Relaxed structures: Pt2GeSi

Films of Pt2GeSi with (100) faces were cut to different thicknesses. Each has the bulk's composition, and bare surfaces. Indices refer to the conventional cell of the ordered crystal (Pmn21). The in-plane lattice was held at the bulk's, and all atoms relaxed.

The (100) surface of Pt2GeSi (Pmn21), 5.5 Å film, relaxed in PBEsol (GPAW):
12
Lattice="5.7074 0 0 0 5.9934 0 0 0 16.6382" pbc="T T F"
Ge 2.478 2.561 6.413
Si 5.331 0.381 6.635
Pt 4.364 4.196 6.679
Pt 1.43 4.803 6.685
Pt 1.363 1.258 8.319
Pt 4.282 1.813 8.319
Si 0.337 3.48 8.319
Ge 3.149 5.526 8.319
Si 5.331 0.381 10.003
Pt 4.364 4.196 9.959
Pt 1.43 4.803 9.953
Ge 2.478 2.561 10.225

The (100) surface of Pt2GeSi (Pmn21), 7.3 Å film, relaxed in PBEsol (GPAW):
16
Lattice="5.7074 0 0 0 5.9934 0 0 0 18.4573" pbc="T T F"
Ge 2.453 2.551 6.323
Si 5.317 0.361 6.625
Pt 4.356 4.193 6.711
Pt 1.458 4.801 6.716
Pt 1.358 1.223 8.261
Pt 4.305 1.826 8.265
Si 0.356 3.505 8.331
Ge 3.176 5.514 8.382
Si 5.352 0.509 10.126
Ge 2.532 2.517 10.075
Pt 4.349 4.22 10.197
Pt 1.402 4.822 10.192
Pt 1.351 1.196 11.746
Pt 4.25 1.804 11.741
Si 0.39 3.357 11.832
Ge 3.254 5.548 12.134
